Relaxed structures: In4AlP3Sb2

Hydrostatic pressure was applied to In4AlP3Sb2. The atoms and the lattice relaxed at each pressure.

In4AlP3Sb2 (Imm2), at 2 GPa, relaxed in HSE06 (VASP):
{"group": "Imm2", "cell": {"a": 4.238, "b": 4.266, "c": 30.009}, "sites": [["Al", "2b", 0, 0.5, 0.4127], ["In", "2b", 0, 0.5, 0.0001], ["In", "2b", 0, 0.5, 0.1886], ["In", "2b", 0, 0.5, 0.5942], ["In", "2b", 0, 0.5, 0.804], ["P", "2a", 0, 0, 0.1416], ["P", "2a", 0, 0, 0.5474], ["P", "2a", 0, 0, 0.9526], ["Sb", "2a", 0, 0, 0.3621], ["Sb", "2a", 0, 0, 0.7467]]}

In4AlP3Sb2 (Imm2), at 2 GPa, relaxed in PBEsol (VASP):
{"group": "Imm2", "cell": {"a": 4.23, "b": 4.257, "c": 29.833}, "sites": [["Al", "2a", 0, 0, 0.4131], ["In", "2a", 0, 0, 0.0002], ["In", "2a", 0, 0, 0.1883], ["In", "2a", 0, 0, 0.5941], ["In", "2a", 0, 0, 0.8039], ["P", "2b", 0, 0.5, 0.1414], ["P", "2b", 0, 0.5, 0.5474], ["P", "2b", 0, 0.5, 0.9528], ["Sb", "2b", 0, 0.5, 0.3622], ["Sb", "2b", 0, 0.5, 0.7465]]}

In4AlP3Sb2 (Imm2), at 2 GPa, relaxed in r2SCAN (VASP):
{"group": "Imm2", "cell": {"a": 4.244, "b": 4.274, "c": 30.023}, "sites": [["Al", "2a", 0, 0, 0.4129], ["In", "2a", 0, 0, 0.0002], ["In", "2a", 0, 0, 0.1884], ["In", "2a", 0, 0, 0.5941], ["In", "2a", 0, 0, 0.804], ["P", "2b", 0, 0.5, 0.1414], ["P", "2b", 0, 0.5, 0.5474], ["P", "2b", 0, 0.5, 0.9526], ["Sb", "2b", 0, 0.5, 0.3623], ["Sb", "2b", 0, 0.5, 0.7466]]}

In4AlP3Sb2 (Imm2), at 4 GPa, relaxed in HSE06 (VASP):
{"group": "Imm2", "cell": {"a": 4.201, "b": 4.23, "c": 29.72}, "sites": [["Al", "2a", 0, 0, 0.4128], ["In", "2a", 0, 0, 0.0001], ["In", "2a", 0, 0, 0.1885], ["In", "2a", 0, 0, 0.5941], ["In", "2a", 0, 0, 0.804], ["P", "2b", 0, 0.5, 0.1416], ["P", "2b", 0, 0.5, 0.5474], ["P", "2b", 0, 0.5, 0.9525], ["Sb", "2b", 0, 0.5, 0.3623], ["Sb", "2b", 0, 0.5, 0.7467]]}

In4AlP3Sb2 (Imm2), at 4 GPa, relaxed in PBEsol (VASP):
{"group": "Imm2", "cell": {"a": 4.193, "b": 4.22, "c": 29.524}, "sites": [["Al", "2a", 0, 0, 0.4133], ["In", "2a", 0, 0, 0.0002], ["In", "2a", 0, 0, 0.1882], ["In", "2a", 0, 0, 0.594], ["In", "2a", 0, 0, 0.804], ["P", "2b", 0, 0.5, 0.1414], ["P", "2b", 0, 0.5, 0.5474], ["P", "2b", 0, 0.5, 0.9527], ["Sb", "2b", 0, 0.5, 0.3624], ["Sb", "2b", 0, 0.5, 0.7465]]}

In4AlP3Sb2 (Imm2), at 4 GPa, relaxed in r2SCAN (VASP):
{"group": "Imm2", "cell": {"a": 4.206, "b": 4.237, "c": 29.727}, "sites": [["Al", "2a", 0, 0, 0.4131], ["In", "2a", 0, 0, 0.0001], ["In", "2a", 0, 0, 0.1883], ["In", "2a", 0, 0, 0.594], ["In", "2a", 0, 0, 0.8041], ["P", "2b", 0, 0.5, 0.1414], ["P", "2b", 0, 0.5, 0.5473], ["P", "2b", 0, 0.5, 0.9525], ["Sb", "2b", 0, 0.5, 0.3625], ["Sb", "2b", 0, 0.5, 0.7466]]}

In4AlP3Sb2 (Imm2), at 8 GPa, relaxed in HSE06 (VASP):
{"group": "Imm2", "cell": {"a": 4.139, "b": 4.168, "c": 29.211}, "sites": [["Al", "2a", 0, 0, 0.4131], ["In", "2a", 0, 0, 0.1883], ["In", "2a", 0, 0, 0.594], ["In", "2a", 0, 0, 0.8041], ["In", "2a", 0, 0, 0.9999], ["P", "2b", 0, 0.5, 0.1415], ["P", "2b", 0, 0.5, 0.5473], ["P", "2b", 0, 0.5, 0.9524], ["Sb", "2b", 0, 0.5, 0.3625], ["Sb", "2b", 0, 0.5, 0.7467]]}

In4AlP3Sb2 (Imm2), at 8 GPa, relaxed in PBEsol (VASP):
{"group": "Imm2", "cell": {"a": 4.132, "b": 4.16, "c": 28.981}, "sites": [["Al", "2a", 0, 0, 0.4136], ["In", "2a", 0, 0, 0], ["In", "2a", 0, 0, 0.188], ["In", "2a", 0, 0, 0.5939], ["In", "2a", 0, 0, 0.8041], ["P", "2b", 0, 0.5, 0.1412], ["P", "2b", 0, 0.5, 0.5473], ["P", "2b", 0, 0.5, 0.9526], ["Sb", "2b", 0, 0.5, 0.3627], ["Sb", "2b", 0, 0.5, 0.7465]]}

In4AlP3Sb2 (Imm2), at 8 GPa, relaxed in r2SCAN (VASP):
{"group": "Imm2", "cell": {"a": 4.143, "b": 4.176, "c": 29.218}, "sites": [["Al", "2b", 0, 0.5, 0.4134], ["In", "2b", 0, 0.5, 0.1881], ["In", "2b", 0, 0.5, 0.5939], ["In", "2b", 0, 0.5, 0.8042], ["In", "2b", 0, 0.5, 0], ["P", "2a", 0, 0, 0.1413], ["P", "2a", 0, 0, 0.5473], ["P", "2a", 0, 0, 0.9524], ["Sb", "2a", 0, 0, 0.3627], ["Sb", "2a", 0, 0, 0.7466]]}
